Computed properties of Mn2ZrPbO6 (R3)

Mn2ZrPbO6 was built from Mn2ZrSnO6 (R3; itself made from MnSnO3 by substitution) by replacing Sn by Pb.

Structure relaxed by PBEsol in the program VASP. Relaxed separately: the machine-learned potential MACE-MPA-0.

Computing times, on virtual CPUs of a shared server
Method | k-points | One run
PBEsol (VASP) | 7×7×7 | 4.1 min on 4 CPUs
MACE-MPA-0 | n/a | under 1 s on 1 CPU
One run is the wall time to compute the 10-atom cell from scratch, at fixed geometry with those k-points, plus any analysis of its bands, orbitals and charges, which differs between methods.

Spin-orbit coupling is left out of the properties listed below, though the crystal holds Pb. The formation energy's elemental references include antiferromagnetic fcc Mn. Bulk Mn2ZrPbO6 was computed with one antiparallel order, which can lower its symmetry. At its relaxed geometry under PBEsol, the parallel order ends within 15 meV per magnetic atom, so the true order is left open.

{"space_group": "R3 (No. 146, hexagonal axes)", "abc_angstrom": [5.322, 5.322, 14.339], "angles": [90, 90, 120], "sites": [["O", "9b", 0.6414, 0.0223, 0.096], ["O", "9b", 0.3284, 0.1102, 0.2482], ["Mn", "3a", 0, 0, 0.8453], ["Mn", "3a", 0, 0, 0.3596], ["Zr", "3a", 0, 0, 0.1443], ["Pb", "3a", 0, 0, 0.6185]]}

At 0 K, MACE-MPA-0 finds no imaginary vibration in a supercell of 80 atoms.

Band gap (eV): PBEsol gives 0.61
Formation energy (eV/atom): PBEsol gives −2.062
Spin moment per atom (μB): PBEsol gives 0.20
Volume per atom (Å³): PBEsol gives 11.73, MACE-MPA-0 gives 12.80
Bulk modulus (GPa): MACE-MPA-0 gives 118

In PBEsol the valence edge is mainly Mn d and O p; the conduction edge is mainly Mn d.